Relaxed structures: TaS2

In a sheet of TaS2, one S atom in 24 was replaced by P or I. All runs used one cell of 36 atoms, in which the atoms and the in-plane lattice relaxed.

A sheet of TaS2, relaxed in PBE (VASP):
36
Lattice="10.0212 -5.7857 0 0 11.5714 0 0 0 16.1337" pbc="T T F"
S 8.351 -4.821 6.503
S 3.34 -1.929 6.503
S 6.681 -1.929 6.503
S 1.67 0.964 6.503
S 5.011 0.964 6.503
S 8.351 0.964 6.503
S 0 3.857 6.503
S 3.34 3.857 6.503
S 6.681 3.857 6.503
S 1.67 6.75 6.503
S 5.011 6.75 6.503
S 0 9.643 6.503
Ta 6.681 -3.857 8.067
Ta 1.67 -0.964 8.067
Ta 5.011 -0.964 8.067
Ta 8.351 -0.964 8.067
Ta 0 1.929 8.067
Ta 3.34 1.929 8.067
Ta 6.681 1.929 8.067
Ta 1.67 4.821 8.067
Ta 5.011 4.821 8.067
Ta 8.351 4.821 8.067
Ta 0 7.714 8.067
Ta 3.34 7.714 8.067
S 8.351 -4.821 9.63
S 3.34 -1.929 9.63
S 6.681 -1.929 9.63
S 1.67 0.964 9.63
S 5.011 0.964 9.63
S 8.351 0.964 9.63
S 0 3.857 9.63
S 3.34 3.857 9.63
S 6.681 3.857 9.63
S 1.67 6.75 9.63
S 5.011 6.75 9.63
S 0 9.643 9.63

P substituting for S in a sheet of TaS2, 1 in 24, relaxed in PBE (VASP):
36
Lattice="10.0332 -5.7927 0 0 11.5854 0 0 0 16.1337" pbc="T T F"
S 6.692 -1.933 6.518
S 10.021 -1.917 6.511
P 1.672 0.965 6.455
S 5.035 0.969 6.511
S 8.361 0.965 6.486
S 10.027 3.844 6.511
S 3.357 3.876 6.511
S 6.685 3.86 6.518
S 1.672 6.762 6.518
S 5.017 6.758 6.486
S 8.343 6.762 6.511
S 3.35 9.637 6.511
Ta 1.672 -0.924 8.047
Ta 0.036 1.91 8.047
Ta 3.308 1.91 8.047
Ta 4.996 -0.954 8.068
Ta 8.353 -0.932 8.071
Ta 6.721 1.921 8.071
Ta 10.008 1.908 8.071
Ta 1.672 4.804 8.068
Ta 8.381 4.839 8.068
Ta 5.024 4.86 8.071
Ta 3.369 7.7 8.071
Ta 6.656 7.714 8.071
S 8.359 -4.821 9.624
S 6.694 -1.934 9.62
S 10.027 -1.932 9.624
S 5.019 0.972 9.624
S 3.351 3.861 9.624
S 6.683 3.859 9.62
S 1.672 6.764 9.62
S 0.004 9.649 9.624
S 3.34 9.649 9.624
S 1.672 0.965 9.671
S 8.361 0.965 9.657
S 5.017 6.758 9.657

I substituting for S in a sheet of TaS2, 1 in 24, relaxed in PBE (VASP):
36
Lattice="10.0631 -5.8099 0 0 11.6198 0 0 0 16.1337" pbc="T T F"
I 1.677 0.968 5.994
S 6.69 -1.926 6.531
S 10.046 -1.87 6.503
S 5.098 0.95 6.503
S 10.014 3.825 6.503
S 3.371 3.94 6.503
S 6.728 3.884 6.531
S 1.677 6.756 6.531
S 8.32 6.759 6.503
S 3.404 9.635 6.503
S 8.386 0.968 6.595
S 5.032 6.778 6.595
Ta 9.924 -3.793 8.024
Ta 3.493 2.017 8.024
Ta 1.677 10.491 8.024
Ta 6.74 -3.83 8.113
Ta 5.028 -0.966 8.095
Ta 8.364 -1.017 8.113
Ta 6.677 1.98 8.113
Ta 1.677 4.837 8.095
Ta 5.053 4.793 8.113
Ta 8.39 4.844 8.095
Ta 0.053 7.752 8.113
Ta 3.301 7.752 8.113
S 1.677 0.968 9.337
S 8.386 0.968 9.639
S 5.032 6.778 9.639
S 8.398 -4.846 9.651
S 3.352 -1.924 9.651
S 6.675 -1.917 9.685
S 5.019 0.964 9.651
S 0.01 3.865 9.651
S 3.345 3.865 9.651
S 6.742 3.893 9.685
S 1.677 6.739 9.685
S 0.003 9.696 9.651
